Relaxed structures: Pt5S4Se3Te3

One point defect at a time was put into Pt5S4Se3Te3: Te vacancy (site 2 of 3); Se-on-Pt antisite (site 1 of 5). The perfect cell has 45 atoms. Its lattice was held, and the atoms relaxed.

Pt5S4Se3Te3 (P3m1), relaxed in r2SCAN+D3(BJ)-ATM:
{"group": "P3m1", "cell": {"a": 3.757, "c": 26.231}, "sites": [["Pt", "1c", "2/3", "1/3", 0.21], ["Pt", "1c", "2/3", "1/3", 0.4071], ["Pt", "1c", "2/3", "1/3", 0.592], ["Pt", "1c", "2/3", "1/3", 0.811], ["Pt", "1c", "2/3", "1/3", 0.9884], ["S", "1a", 0, 0, 0.9446], ["S", "1b", "1/3", "2/3", 0.2555], ["S", "1b", "1/3", "2/3", 0.4527], ["S", "1b", "1/3", "2/3", 0.8565], ["Se", "1a", 0, 0, 0.5432], ["Se", "1b", "1/3", "2/3", 0.0365], ["Se", "1b", "1/3", "2/3", 0.6411], ["Te", "1a", 0, 0, 0.1538], ["Te", "1a", 0, 0, 0.352], ["Te", "1a", 0, 0, 0.7557]]}

A neutral Te vacancy (site 2 of 3) in Pt5S4Se3Te3 (P3m1), 45-atom cell, relaxed in r2SCAN+D3(BJ):
{"group": "P31m", "cell": {"a": 6.509, "c": 25.718}, "sites": [["Pt", "3c", 0, 0.6652, 0.2103], ["Pt", "3c", 0, 0.6661, 0.5918], ["Pt", "3c", 0, 0.6666, 0.8105], ["Pt", "3c", 0, 0.6666, 0.9895], ["Pt", "3c", 0, 0.6778, 0.4082], ["S", "1a", 0, 0, 0.945], ["S", "2b", "1/3", "2/3", 0.9449], ["S", "3c", 0, 0.3255, 0.4497], ["S", "3c", 0, 0.3307, 0.2573], ["S", "3c", 0, 0.3334, 0.8568], ["Se", "1a", 0, 0, 0.5408], ["Se", "2b", "1/3", "2/3", 0.5422], ["Se", "3c", 0, 0.3329, 0.6414], ["Se", "3c", 0, 0.3332, 0.0384], ["Te", "1a", 0, 0, 0.155], ["Te", "1a", 0, 0, 0.7541], ["Te", "2b", "1/3", "2/3", 0.1534], ["Te", "2b", "1/3", "2/3", 0.352], ["Te", "2b", "1/3", "2/3", 0.7543]]}

A neutral Te vacancy (site 2 of 3) in Pt5S4Se3Te3 (P3m1), 45-atom cell, relaxed in rVV10:
{"group": "P31m", "cell": {"a": 6.665, "c": 25.589}, "sites": [["Pt", "3c", 0, 0.665, 0.2075], ["Pt", "3c", 0, 0.6657, 0.5942], ["Pt", "3c", 0, 0.6664, 0.8096], ["Pt", "3c", 0, 0.6665, 0.9912], ["Pt", "3c", 0, 0.6789, 0.4077], ["S", "1a", 0, 0, 0.9456], ["S", "2b", "1/3", "2/3", 0.9455], ["S", "3c", 0, 0.3203, 0.4505], ["S", "3c", 0, 0.3324, 0.2555], ["S", "3c", 0, 0.3333, 0.857], ["Se", "1a", 0, 0, 0.5415], ["Se", "2b", "1/3", "2/3", 0.5432], ["Se", "3c", 0, 0.3319, 0.6448], ["Se", "3c", 0, 0.3334, 0.0411], ["Te", "1a", 0, 0, 0.1512], ["Te", "1a", 0, 0, 0.7521], ["Te", "2b", "1/3", "2/3", 0.1496], ["Te", "2b", "1/3", "2/3", 0.3508], ["Te", "2b", "1/3", "2/3", 0.7524]]}

A neutral Te vacancy (site 2 of 3) in Pt5S4Se3Te3 (P3m1), 45-atom cell, relaxed in r2SCAN+D3(BJ)-ATM:
{"group": "P31m", "cell": {"a": 6.507, "c": 26.231}, "sites": [["Pt", "3c", 0, 0.3222, 0.5916], ["Pt", "3c", 0, 0.3334, 0.011], ["Pt", "3c", 0, 0.3334, 0.189], ["Pt", "3c", 0, 0.3339, 0.4095], ["Pt", "3c", 0, 0.3346, 0.7887], ["S", "1a", 0, 0, 0.0547], ["S", "2b", "1/3", "2/3", 0.0548], ["S", "3c", 0, 0.6666, 0.1435], ["S", "3c", 0, 0.669, 0.7426], ["S", "3c", 0, 0.6742, 0.5507], ["Se", "1a", 0, 0, 0.4594], ["Se", "2b", "1/3", "2/3", 0.4581], ["Se", "3c", 0, 0.6667, 0.9629], ["Se", "3c", 0, 0.667, 0.3606], ["Te", "1a", 0, 0, 0.2445], ["Te", "1a", 0, 0, 0.8432], ["Te", "2b", "1/3", "2/3", 0.2443], ["Te", "2b", "1/3", "2/3", 0.647], ["Te", "2b", "1/3", "2/3", 0.8446]]}

A neutral Se-on-Pt antisite (site 1 of 5) in Pt5S4Se3Te3 (P3m1), 45-atom cell, relaxed in r2SCAN+D3(BJ):
{"group": "P31m", "cell": {"a": 6.509, "c": 25.718}, "sites": [["Pt", "1a", 0, 0, 0.209], ["Pt", "1a", 0, 0, 0.4063], ["Pt", "1a", 0, 0, 0.5926], ["Pt", "1a", 0, 0, 0.8096], ["Pt", "2b", "1/3", "2/3", 0.2092], ["Pt", "2b", "1/3", "2/3", 0.4065], ["Pt", "2b", "1/3", "2/3", 0.5927], ["Pt", "2b", "1/3", "2/3", 0.8105], ["Pt", "2b", "1/3", "2/3", 0.991], ["S", "3c", 0, 0.365, 0.9429], ["S", "3c", 0, 0.6668, 0.4527], ["S", "3c", 0, 0.6676, 0.2553], ["S", "3c", 0, 0.6692, 0.8568], ["Se", "1a", 0, 0, 0.9852], ["Se", "3c", 0, 0.3334, 0.5429], ["Se", "3c", 0, 0.6646, 0.0433], ["Se", "3c", 0, 0.6668, 0.6424], ["Te", "3c", 0, 0.3336, 0.3503], ["Te", "3c", 0, 0.3344, 0.1519], ["Te", "3c", 0, 0.3346, 0.754]]}

A neutral Se-on-Pt antisite (site 1 of 5) in Pt5S4Se3Te3 (P3m1), 45-atom cell, relaxed in rVV10:
{"group": "P31m", "cell": {"a": 6.665, "c": 25.589}, "sites": [["Pt", "1a", 0, 0, 0.2069], ["Pt", "1a", 0, 0, 0.4066], ["Pt", "1a", 0, 0, 0.5952], ["Pt", "1a", 0, 0, 0.8088], ["Pt", "2b", "1/3", "2/3", 0.2067], ["Pt", "2b", "1/3", "2/3", 0.4066], ["Pt", "2b", "1/3", "2/3", 0.5951], ["Pt", "2b", "1/3", "2/3", 0.8093], ["Pt", "2b", "1/3", "2/3", 0.992], ["S", "3c", 0, 0.3649, 0.9428], ["S", "3c", 0, 0.6667, 0.4539], ["S", "3c", 0, 0.6672, 0.254], ["S", "3c", 0, 0.6681, 0.8567], ["Se", "1a", 0, 0, 0.9853], ["Se", "3c", 0, 0.3334, 0.544], ["Se", "3c", 0, 0.6621, 0.0455], ["Se", "3c", 0, 0.6665, 0.646], ["Te", "3c", 0, 0.3336, 0.3493], ["Te", "3c", 0, 0.3338, 0.1484], ["Te", "3c", 0, 0.3339, 0.752]]}

A neutral Se-on-Pt antisite (site 1 of 5) in Pt5S4Se3Te3 (P3m1), 45-atom cell, relaxed in r2SCAN+D3(BJ)-ATM:
{"group": "P31m", "cell": {"a": 6.507, "c": 26.231}, "sites": [["Pt", "1a", 0, 0, 0.1902], ["Pt", "1a", 0, 0, 0.4085], ["Pt", "1a", 0, 0, 0.5935], ["Pt", "1a", 0, 0, 0.7902], ["Pt", "2b", "1/3", "2/3", 0.0094], ["Pt", "2b", "1/3", "2/3", 0.1892], ["Pt", "2b", "1/3", "2/3", 0.4084], ["Pt", "2b", "1/3", "2/3", 0.5934], ["Pt", "2b", "1/3", "2/3", 0.79], ["S", "3c", 0, 0.3306, 0.1438], ["S", "3c", 0, 0.3326, 0.7447], ["S", "3c", 0, 0.3332, 0.5479], ["S", "3c", 0, 0.6351, 0.0566], ["Se", "1a", 0, 0, 0.0146], ["Se", "3c", 0, 0.3331, 0.3594], ["Se", "3c", 0, 0.3354, 0.9579], ["Se", "3c", 0, 0.6665, 0.4573], ["Te", "3c", 0, 0.6652, 0.2448], ["Te", "3c", 0, 0.6658, 0.8463], ["Te", "3c", 0, 0.6665, 0.6486]]}
